Tetragonal W6RhPt from first principles

This crystal was built from W6RuPt (P4/mmm; itself made from Mo3Pt by substitution) by replacing Ru by Rh.

Structure relaxed by PBEsol in the program Quantum ESPRESSO. Relaxed separately: the machine-learned potential MACE-MPA-0 and BLYP (VASP).

Computing times, on virtual CPUs of a shared server
Method | k-points | One run
PBEsol (Quantum ESPRESSO) | 10×10×5 | 1.9 min on 8 CPUs
BLYP (VASP) | 10×10×5 | not given
r2SCAN (VASP) | 10×10×5 | not given
MACE-MPA-0 | n/a | under 1 s on 1 CPU
One run is the wall time to compute the 8-atom cell from scratch, at fixed geometry with those k-points, plus any analysis of its bands, orbitals and charges, which differs between methods.

The density of states is a broadened average over interpolated bands, and can be 20% or more from the value at the Fermi level itself.

Property | PBEsol | MACE-MPA-0 | BLYP
Formation energy (eV/atom) | 0.050 | 0.052 | 0.059
Volume per atom (Å³) | 15.26 | 15.60 | 16.34
Bulk modulus (GPa) | n/a | 283 | n/a
Density of states at E_F (states/eV per atom) | 0.87 | n/a | 0.96

It has no band gap in PBEsol, and the states at the Fermi level are mainly W d.

At 0 K, MACE-MPA-0 finds no imaginary vibration in a supercell of 32 atoms. In PBEsol it is unstable against its elements.

{"space_group": "P4/mmm (No. 123)", "abc_angstrom": [3.937, 3.937, 7.876], "angles": [90, 90, 90], "sites": [["Rh", "1a", 0, 0, 0], ["W", "1c", 0.5, 0.5, 0], ["W", "4i", 0, 0.5, 0.2482], ["W", "1d", 0.5, 0.5, 0.5], ["Pt", "1b", 0, 0, 0.5]]}